Computed properties of Ag2Cu7Sn2Bi (P3m1)

This crystal was modelled from Ag2Cu7Sn2Sb (P3m1; itself made from Cu3Sn by substitution) by replacing Sb by Bi.

How was it computed?
PBE: plane-wave DFT (VASP), gave the structure
SevenNet-l3i5: machine-learned potential, relaxed for itself

Computing times, on virtual CPUs of a shared server
Method | k-points | One run
PBE (VASP) | 8×8×3 | not given
r2SCAN+D3(BJ) (GPAW) | 8×8×3 | 13 min on 8 CPUs
SevenNet-l3i5 | n/a | under 1 s on 1 CPU
One run is the wall time to compute the 12-atom cell from scratch, at fixed geometry with those k-points, plus any analysis of its bands, orbitals and charges, which differs between methods.

A machine-learned potential finds that this structure, once disturbed, distorts and gains at least 51 meV per atom. The density of states is a broadened average over interpolated bands, and can be 20% or more from the value at the Fermi level itself. The k-mesh alone can make changes of about 3% in the density of states, so its trend here is hardly resolved.

Where are the atoms?
The crystal is trigonal (P3m1). Its primitive cell in extended XYZ format, in Å:
12
Lattice="4.5113 0 0 -2.2556 3.9069 0 0 0 11.1492" pbc="T T T"
Cu 0 2.605 9.213
Cu 0 0 8.335
Cu 2.256 1.302 10.014
Cu 2.256 1.302 4.624
Cu 0 2.605 6.627
Cu 0 2.605 0.987
Cu 0 0 2.904
Ag 0 0 5.614
Ag 2.256 1.302 1.89
Sn 2.256 1.302 7.404
Sn 0 2.605 3.756
Bi 0 0 11.103

What is known of its stability?
At 0 K, SevenNet-l3i5 finds almost no stiffness against one strain. In PBE it is unstable against its elements.

What does the calculation predict?
Method | Formation energy (eV/atom) | Volume per atom (Å³) | Density of states within 0.4 eV of E_F (states/eV per atom)
PBE | 0.129 | 16.38 | 0.25
SevenNet-l3i5 | 0.109 | 16.52 | n/a

It has no band gap in PBE.